Relaxed structures: KBr2

Biaxial strain was applied to KBr2 in the (100) plane. Positive strain is tensile. The atoms and the rest of the lattice relaxed, so that the only stress is the imposed one.

KBr2 (C2/m), relaxed in r2SCAN (our DFT code) (doubtful: this method may have relaxed the cell to another structure than the given one):
{"group": "C2/m", "cell": {"a": 8.779, "b": 4.853, "c": 11.589, "beta": 107.55}, "sites": [["Br", "2a", 0, 0, 0], ["Br", "2c", 0, 0, 0.5], ["Br", "4i", 0.2253, 0, 0.2002], ["K", "4i", 0.1075, 0.5, 0.3379]]}

KBr2 (C2/m), relaxed in PBE0-1/3 (our DFT code):
{"group": "C2/m", "cell": {"a": 8.708, "b": 4.985, "c": 12.176, "beta": 105.36}, "sites": [["Br", "2a", 0, 0, 0], ["Br", "2d", 0, 0.5, 0.5], ["Br", "4i", 0.0579, 0, 0.2141], ["K", "4i", 0.2256, 0, 0.6553]]}

KBr2 (C2/m), relaxed in HSE06 (our DFT code):
{"group": "C2/m", "cell": {"a": 8.803, "b": 4.963, "c": 12.306, "beta": 108.85}, "sites": [["Br", "2a", 0, 0, 0], ["Br", "2d", 0, 0.5, 0.5], ["Br", "4i", 0.0306, 0, 0.2119], ["K", "4i", 0.2407, 0, 0.6569]]}

KBr2 (C2/m), relaxed in AM05 (SIESTA):
{"group": "C2/m", "cell": {"a": 8.958, "b": 5.011, "c": 12.03, "beta": 109.03}, "sites": [["Br", "2a", 0, 0, 0], ["Br", "2d", 0, 0.5, 0.5], ["Br", "4i", 0.0365, 0, 0.2202], ["K", "4i", 0.2389, 0, 0.6575]]}

KBr2 (C2/m), +1.5% biaxial strain in the (100) plane, relaxed in PBEsol (VASP):
{"group": "C2/m", "cell": {"a": 8.594, "b": 4.98, "c": 12.156, "beta": 109.3}, "sites": [["Br", "2a", 0, 0, 0], ["Br", "2d", 0, 0.5, 0.5], ["Br", "4i", 0.0343, 0, 0.2155], ["K", "4i", 0.2403, 0, 0.6556]]}

KBr2 (C2/m), +1.5% biaxial strain in the (100) plane, relaxed in r2SCAN (our DFT code) (doubtful: this method may have relaxed the cell to another structure than the given one):
{"group": "C2/m", "cell": {"a": 8.614, "b": 4.928, "c": 11.849, "beta": 107.24}, "sites": [["Br", "2a", 0, 0, 0], ["Br", "2c", 0, 0, 0.5], ["Br", "4i", 0.2149, 0, 0.202], ["K", "4i", 0.1038, 0.5, 0.3395]]}

KBr2 (C2/m), +1.5% biaxial strain in the (100) plane, relaxed in HSE06 (our DFT code):
{"group": "C2/m", "cell": {"a": 8.615, "b": 5.085, "c": 12.336, "beta": 106.51}, "sites": [["Br", "2a", 0, 0, 0], ["Br", "2d", 0, 0.5, 0.5], ["Br", "4i", 0.0551, 0, 0.2129], ["K", "4i", 0.2295, 0, 0.6562]]}

KBr2 (C2/m), +1.5% biaxial strain in the (100) plane, relaxed in AM05 (SIESTA):
{"group": "C2/m", "cell": {"a": 8.785, "b": 5.082, "c": 12.219, "beta": 109.34}, "sites": [["Br", "2a", 0, 0, 0], ["Br", "2d", 0, 0.5, 0.5], ["Br", "4i", 0.0369, 0, 0.2171], ["K", "4i", 0.2407, 0, 0.658]]}

KBr2 (C2/m), +3% biaxial strain in the (100) plane, relaxed in PBEsol (VASP):
{"group": "C2/m", "cell": {"a": 8.423, "b": 5.053, "c": 12.329, "beta": 109.93}, "sites": [["Br", "2a", 0, 0, 0], ["Br", "2c", 0, 0, 0.5], ["Br", "4i", 0.1792, 0, 0.2125], ["K", "4i", 0.0863, 0.5, 0.3434]]}

KBr2 (C2/m), +3% biaxial strain in the (100) plane, relaxed in r2SCAN (our DFT code) (doubtful: this method may have relaxed the cell to another structure than the given one):
{"group": "C2/m", "cell": {"a": 8.442, "b": 5.0, "c": 12.038, "beta": 106.53}, "sites": [["Br", "2a", 0, 0, 0], ["Br", "2c", 0, 0, 0.5], ["Br", "4i", 0.2059, 0, 0.2022], ["K", "4i", 0.101, 0.5, 0.3401]]}

KBr2 (C2/m), +3% biaxial strain in the (100) plane, relaxed in HSE06 (our DFT code):
{"group": "C2/m", "cell": {"a": 8.489, "b": 5.16, "c": 12.512, "beta": 107.99}, "sites": [["Br", "2a", 0, 0, 0], ["Br", "2d", 0, 0.5, 0.5], ["Br", "4i", 0.0485, 0, 0.2104], ["K", "4i", 0.2354, 0, 0.6573]]}

KBr2 (C2/m), +3% biaxial strain in the (100) plane, relaxed in AM05 (SIESTA):
{"group": "C2/m", "cell": {"a": 8.614, "b": 5.157, "c": 12.399, "beta": 109.94}, "sites": [["Br", "2a", 0, 0, 0], ["Br", "2d", 0, 0.5, 0.5], ["Br", "4i", 0.0366, 0, 0.2142], ["K", "4i", 0.2434, 0, 0.6587]]}

KBr2 (C2/m), +4.5% biaxial strain in the (100) plane, relaxed in PBEsol (VASP):
{"group": "C2/m", "cell": {"a": 8.244, "b": 5.127, "c": 12.315, "beta": 108.07}, "sites": [["Br", "2a", 0, 0, 0], ["Br", "2c", 0, 0, 0.5], ["Br", "4i", 0.1765, 0, 0.2097], ["K", "4i", 0.0877, 0.5, 0.3423]]}

KBr2 (C2/m), +4.5% biaxial strain in the (100) plane, relaxed in r2SCAN (our DFT code) (doubtful: this method may have relaxed the cell to another structure than the given one):
{"group": "C2/m", "cell": {"a": 8.273, "b": 5.073, "c": 12.201, "beta": 105.69}, "sites": [["Br", "2a", 0, 0, 0], ["Br", "2c", 0, 0, 0.5], ["Br", "4i", 0.1969, 0, 0.202], ["K", "4i", 0.0984, 0.5, 0.3402]]}

KBr2 (C2/m), +4.5% biaxial strain in the (100) plane, relaxed in PBE0-1/3 (our DFT code):
{"group": "C2/m", "cell": {"a": 8.359, "b": 5.208, "c": 12.523, "beta": 108.18}, "sites": [["Br", "2a", 0, 0, 0], ["Br", "2c", 0, 0, 0.5], ["Br", "4i", 0.1736, 0, 0.2054], ["K", "4i", 0.0882, 0.5, 0.3407]]}

KBr2 (C2/m), +4.5% biaxial strain in the (100) plane, relaxed in HSE06 (our DFT code):
{"group": "C2/m", "cell": {"a": 8.404, "b": 5.236, "c": 12.547, "beta": 108.58}, "sites": [["Br", "2a", 0, 0, 0], ["Br", "2c", 0, 0, 0.5], ["Br", "4i", 0.1728, 0, 0.207], ["K", "4i", 0.0876, 0.5, 0.3408]]}

KBr2 (C2/m), +4.5% biaxial strain in the (100) plane, relaxed in AM05 (SIESTA):
{"group": "C2/m", "cell": {"a": 8.434, "b": 5.232, "c": 12.46, "beta": 108.92}, "sites": [["Br", "2a", 0, 0, 0], ["Br", "2c", 0, 0, 0.5], ["Br", "4i", 0.1739, 0, 0.2116], ["K", "4i", 0.0863, 0.5, 0.3404]]}

KBr2 (C2/m), +4.5% biaxial strain in the (100) plane, other dimensions held, relaxed in PBEsol (VASP):
{"group": "C2/m", "cell": {"a": 8.808, "b": 5.127, "c": 12.515, "beta": 109.67}, "sites": [["Br", "2a", 0, 0, 0], ["Br", "2d", 0, 0.5, 0.5], ["Br", "4i", 0.0438, 0, 0.2122], ["K", "4i", 0.2349, 0, 0.6584]]}

KBr2 (C2/m), +4.5% biaxial strain in the (100) plane, other dimensions held, relaxed in r2SCAN (our DFT code) (doubtful: this method may have relaxed the cell to another structure than the given one):
{"group": "C2/m", "cell": {"a": 8.835, "b": 5.073, "c": 11.926, "beta": 105.54}, "sites": [["Br", "2a", 0, 0, 0], ["Br", "2c", 0, 0, 0.5], ["Br", "4i", 0.2047, 0, 0.1991], ["K", "4i", 0.0971, 0.5, 0.3369]]}

KBr2 (C2/m), +4.5% biaxial strain in the (100) plane, other dimensions held, relaxed in HSE06 (our DFT code):
{"group": "C2/m", "cell": {"a": 8.759, "b": 5.236, "c": 12.71, "beta": 105.55}, "sites": [["Br", "2a", 0, 0, 0], ["Br", "2d", 0, 0.5, 0.5], ["Br", "4i", 0.0629, 0, 0.2077], ["K", "4i", 0.2268, 0, 0.6594]]}

KBr2 (C2/m), +4.5% biaxial strain in the (100) plane, other dimensions held, relaxed in AM05 (SIESTA):
{"group": "C2/m", "cell": {"a": 9.01, "b": 5.232, "c": 12.581, "beta": 110.23}, "sites": [["Br", "2a", 0, 0, 0], ["Br", "2d", 0, 0.5, 0.5], ["Br", "4i", 0.046, 0, 0.2139], ["K", "4i", 0.2345, 0, 0.6608]]}
